Computed properties of Ag2CuSn3 (P63/mmc)

This crystal was derived from Au2CuSn3 (P63/mmc; itself made from AuSn by substitution) by replacing Au by Ag.

r2SCAN: meta-GGA DFT (VASP), gave the structure
PBEsol: plane-wave DFT (VASP), relaxed for itself
MACE-MPA-0: machine-learned potential, relaxed for itself

Computing times, on virtual CPUs of a shared server
Method | k-points | One run
r2SCAN (VASP) | 8×8×2 | not given
r2SCAN (GPAW) | 8×8×2 | 10 min on 8 CPUs
PBEsol (VASP) | 8×8×2 | not given
MACE-MPA-0 | n/a | under 1 s on 1 CPU
One run is the wall time to compute the 12-atom cell from scratch, at fixed geometry with those k-points, plus any analysis of its bands, orbitals and charges, which differs between methods.

The density of states is a broadened average over interpolated bands, and can be 20% or more from the value at the Fermi level itself.

The crystal is hexagonal (P63/mmc). Its primitive cell in fractional coordinates:
a, b, c = 4.284, 4.284, 16.308 Å; α, β, γ = 90°, 90°, 120°
Cu 0 0 0
Cu 0 0 0.5
Sn 0.6667 0.3333 0.25
Sn 0.3333 0.6667 0.0703
Sn 0.6667 0.3333 0.5703
Sn 0.3333 0.6667 0.4297
Sn 0.6667 0.3333 0.9297
Sn 0.3333 0.6667 0.75
Ag 0 0 0.1626
Ag 0 0 0.3374
Ag 0 0 0.8374
Ag 0 0 0.6626

Property | r2SCAN | PBEsol | MACE-MPA-0
Formation energy (eV/atom) | 0.066 | −0.029 | 0.021
Volume per atom (Å³) | 21.60 | 21.03 | 22.49
Bulk modulus (GPa) | n/a | n/a | 53
Density of states within 0.4 eV of E_F (states/eV per atom) | 0.32 | 0.34 | n/a

It has no band gap in r2SCAN.

At 0 K, MACE-MPA-0 finds no imaginary vibration in a supercell of 48 atoms. In r2SCAN it is unstable against its elements.